Magnetic moments of Na2Co5Si4O14 (P-1)

The starting structure is that of Na2Cu5Si4O14 (P-1), with Cu replaced by Co.

VASP relaxed the atoms and the lattice in PBE+U, with PBE PAW potentials (O, Na_pv, Si, Co), a 520 eV cutoff, Gaussian smearing of 0.05 eV, U = 3.32 eV on Co d and 4×4×3 k-points along the computed cell's own vectors. r2SCAN was run once at that geometry, with no U, from the same starting spins. The spins are collinear and spin–orbit coupling is left out, so no moment has an orbital part. An atom's moment is the part within a sphere round it, so the atoms' moments needn't add up to the cell's. In a test, such moments on V to Ni lay typically 0.2 to 0.4 μB from measured ordered moments. In a test, a search of spin orders like the one below ended with antiparallel spins for three in four known antiferromagnets, and with parallel ones for seven in eight ferromagnets.

Computing times, on virtual CPUs of a shared Intel Xeon server
Method | k-points | Work | Runs | Total CPU time
PBE+U (VASP) | 4×4×3 | 1 cell of 25 atoms, relaxed | 8 | 30 h
r2SCAN (VASP) | 4×4×3 | 1 cell of 25 atoms, fixed geometry | 1 | 3.3 h
A total includes any relaxation, mostly from another method's geometry, and further runs for band edges, spin states, other properties or references, whose cells and meshes can differ.

The PBE+U formation energy is against the pure elements, each relaxed by the same method but with no U on Co. It includes the fitted corrections of Wang et al. (2021) that the Materials Project uses: −0.687 eV for each O and −1.638 eV for each Co. In a test on known compounds, such values lay typically 0.05 eV per atom from measured enthalpies, and over 0.18 in one case of ten. It doesn't show whether the crystal is stable against other compounds.

Property | Method and value
Net spin moment of the 25-atom cell | PBE+U gives 3.00 μB, r2SCAN gives 3.00 μB
Formation energy | PBE+U gives −2.328 eV/atom
Volume | PBE+U gives 12.16 Å³ per atom

In PBE+U the state given has antiparallel spins that don't cancel, and a gap at the computed k-points. Its spins started with sizes of 4 μB on Co. The crystal was first relaxed from a start with parallel spins, and two other patterns of signs were then tried at that geometry. The lower lay 8 meV per atom of Co below the first state, so it was relaxed in its turn and is the one given. The first had parallel spins, with a net moment of 15.00 μB for this cell. So small a difference leaves the true order open. The relaxation kept the symmetry of the atoms and their starting spins. Any distortions of under 0.02 Å were then averaged out.

The crystal is triclinic (P-1). Its 25-atom cell in POSCAR format:
Na2Co5Si4O14
1.0
5.5785 -0.1957 -0.1113
2.4787 7.3295 -0.0747
0.155 3.718 7.3297
O Na Si Co
14 2 4 5
Direct
0.1578 0.1059 0.9379
0.0497 0.4957 0.7862
0.0866 0.8525 0.7276
0.9134 0.1475 0.2724
0.3015 0.1674 0.4591
0.4048 0.2816 0.0748
0.9503 0.5043 0.2138
0.8422 0.8941 0.0621
0.6985 0.8326 0.5409
0.8204 0.2882 0.5244
0.4867 0.7102 0.2411
0.5133 0.2898 0.7589
0.1796 0.7118 0.4756
0.5952 0.7184 0.9252
0.2416 0.6178 0.0374
0.7584 0.3822 0.9626
0.7071 0.7201 0.1085
0.9997 0.2709 0.3722
0.0003 0.7291 0.6278
0.2929 0.2799 0.8915
0.8718 0.0867 0.7877
0.5 0.5 0.5
0.1282 0.9133 0.2123
0.4212 0.9013 0.6816
0.5788 0.0987 0.3184

Spin moments in μB, in the same order of atoms:
PBE+U: 0.05 0.00 −0.01 −0.01 −0.08 −0.04 0.00 0.05 −0.08 0.08 0.08 0.08 0.08 −0.04 0.00 0.00 0.00 0.00 0.00 0.00 2.74 2.74 2.74 −2.71 −2.71
r2SCAN: 0.07 0.00 −0.02 −0.02 −0.10 −0.05 0.00 0.07 −0.10 0.10 0.10 0.10 0.10 −0.05 0.00 0.00 0.00 0.00 0.00 0.00 2.70 2.70 2.70 −2.67 −2.67